Relaxed structures: AgInSe2

Films of AgInSe2 with (11-20) faces were cut to different thicknesses. Each has the bulk's composition, and bare surfaces. Indices refer to the conventional cell of the ordered crystal (R3m). The in-plane lattice was held at the bulk's, and all atoms relaxed.

AgInSe2 (R3m), relaxed in r2SCAN+D3(BJ):
{"group": "R3m", "cell": {"a": 4.314, "c": 20.699}, "sites": [["Ag", "3a", 0, 0, 0.0006], ["In", "3a", 0, 0, 0.5189], ["Se", "3a", 0, 0, 0.1339], ["Se", "3a", 0, 0, 0.64]]}

The (11-20) surface of AgInSe2 (R3m), 4.3 Å film, relaxed in r2SCAN:
8
Lattice="7.3944 0.0166 0 -2.5582 7.0607 0 0 0 15.1505" pbc="T T F"
Se -1.355 5.762 6.006
Se 3.574 2.553 6.649
In 2.982 0.102 7.132
Ag -1.286 3.652 7.417
Ag -0.007 0.121 7.734
In 1.702 3.632 8.018
Se 2.295 6.083 8.502
Se -0.076 2.232 9.144

The (11-20) surface of AgInSe2 (R3m), 4.3 Å film, relaxed in PBEsol:
8
Lattice="7.2892 -0.0002 0 -2.5377 7.0041 0 0 0 15.1505" pbc="T T F"
Se -1.356 5.677 6.031
Se 3.547 2.564 6.632
In 2.922 0.129 7.164
Ag -1.281 3.584 7.411
Ag -0.012 0.082 7.739
In 1.653 3.631 7.986
Se 2.278 6.066 8.518
Se -0.087 2.175 9.12

The (11-20) surface of AgInSe2 (R3m), 4.3 Å film, relaxed in r2SCAN+D3(BJ):
8
Lattice="7.3354 0.0085 0 -2.5455 7.0255 0 0 0 15.1505" pbc="T T F"
Se -1.343 5.716 5.995
Se 3.539 2.558 6.621
In 2.953 0.113 7.133
Ag -1.28 3.612 7.416
Ag -0.007 0.099 7.734
In 1.681 3.626 8.017
Se 2.266 6.071 8.53
Se -0.07 2.203 9.155

The (11-20) surface of AgInSe2 (R3m), 6.5 Å film, relaxed in r2SCAN:
12
Lattice="7.3944 0.0166 0 -2.5582 7.0607 0 0 0 17.301" pbc="T T F"
Se -1.531 6.037 6.102
Se 3.493 2.661 6.513
In 3.044 0.185 6.907
Ag 5.912 3.736 7.164
Se -0.111 2.153 8.651
In 2.107 3.389 8.651
Se 2.216 6.116 8.651
Ag -2.074 6.403 8.651
Ag 5.912 3.736 10.137
In 3.044 0.185 10.394
Se 3.493 2.661 10.788
Se -1.531 6.037 11.199

The (11-20) surface of AgInSe2 (R3m), 6.5 Å film, relaxed in PBEsol:
12
Lattice="7.2892 -0.0002 0 -2.5377 7.0041 0 0 0 17.301" pbc="T T F"
Se -1.546 5.98 6.145
Se 3.449 2.637 6.503
In 3.021 0.165 6.954
Ag 5.779 3.688 7.181
Se -0.151 2.138 8.651
In 2.083 3.347 8.651
Se 2.263 6.058 8.651
Ag -2.068 6.377 8.651
Ag 5.779 3.688 10.12
In 3.021 0.165 10.347
Se 3.449 2.637 10.798
Se -1.546 5.98 11.156

The (11-20) surface of AgInSe2 (R3m), 6.5 Å film, relaxed in r2SCAN+D3(BJ):
12
Lattice="7.3354 0.0085 0 -2.5455 7.0255 0 0 0 17.301" pbc="T T F"
Se -1.54 6.001 6.097
Se 3.459 2.659 6.505
In 3.015 0.188 6.906
Ag 5.88 3.702 7.166
Se -0.108 2.118 8.651
In 2.093 3.378 8.651
Se 2.2 6.096 8.651
Ag -2.079 6.349 8.651
Ag 5.88 3.702 10.135
In 3.015 0.188 10.395
Se 3.459 2.659 10.796
Se -1.54 6.001 11.204

The (11-20) surface of AgInSe2 (R3m), 8.6 Å film, relaxed in r2SCAN:
16
Lattice="7.3944 0.0166 0 -2.5582 7.0607 0 0 0 19.4516" pbc="T T F"
Se -1.479 5.984 5.876
Se 3.524 2.582 6.645
In 2.944 0.104 7.025
Ag 5.921 3.88 7.272
Ag -2.356 6.791 8.222
In 2.082 3.417 8.604
Se 2.233 6.118 8.618
Se -0.204 2.338 8.869
Se -1.483 5.868 10.583
Se 3.512 2.588 10.833
In 0.803 6.947 10.847
Ag -1.077 3.261 11.229
Ag 7.2 0.35 12.18
In 1.664 3.635 12.426
Se 2.245 6.112 12.806
Se -0.2 2.453 13.576

The (11-20) surface of AgInSe2 (R3m), 8.6 Å film, relaxed in PBEsol:
16
Lattice="7.2892 -0.0002 0 -2.5377 7.0041 0 0 0 19.4516" pbc="T T F"
Se -1.511 5.899 5.943
Se 3.49 2.564 6.637
In 2.885 0.099 7.088
Ag 5.793 3.793 7.304
Ag -2.357 6.757 8.246
In 2.076 3.399 8.612
Se 2.248 6.086 8.63
Se -0.21 2.314 8.887
Se -1.479 5.816 10.564
Se 3.517 2.584 10.821
In 0.807 6.901 10.839
Ag -1.088 3.255 11.206
Ag 7.062 0.291 12.147
In 1.616 3.601 12.364
Se 2.221 6.066 12.814
Se -0.242 2.397 13.509

The (11-20) surface of AgInSe2 (R3m), 8.6 Å film, relaxed in r2SCAN+D3(BJ):
16
Lattice="7.3354 0.0085 0 -2.5455 7.0255 0 0 0 19.4516" pbc="T T F"
Se -1.476 5.938 5.869
Se 3.49 2.579 6.639
In 2.915 0.107 7.029
Ag 5.876 3.849 7.296
Ag -2.354 6.747 8.211
In 2.066 3.406 8.607
Se 2.219 6.097 8.623
Se -0.205 2.31 8.888
Se -1.478 5.822 10.563
Se 3.492 2.584 10.829
In 0.793 6.919 10.844
Ag -1.082 3.234 11.24
Ag 7.148 0.336 12.155
In 1.643 3.619 12.422
Se 2.217 6.092 12.813
Se -0.203 2.425 13.583
